Relaxed structures: Hf2ZrTiO8

In Hf2ZrTiO8 at 4.5 GPa, every O atom was replaced by S or Se. Each began in the structure of Hf2ZrTiO8, and the atoms and the lattice relaxed at 4.5 GPa within its symmetry.

Hf2ZrTiS8 (Pmm2), at 4.5 GPa, relaxed in PBEsol (GPAW):
{"group": "Pmm2", "cell": {"a": 4.177, "b": 8.646, "c": 6.144}, "sites": [["Hf", "2g", 0, 0.2506, 0.9961], ["S", "1a", 0, 0, 0.3241], ["S", "1a", 0, 0, 0.8011], ["S", "1b", 0, 0.5, 0.2681], ["S", "1b", 0, 0.5, 0.7837], ["S", "2h", 0.5, 0.2254, 0.2135], ["S", "2h", 0.5, 0.248, 0.6997], ["Ti", "1c", 0.5, 0, 0.5104], ["Zr", "1d", 0.5, 0.5, 0.4941]]}
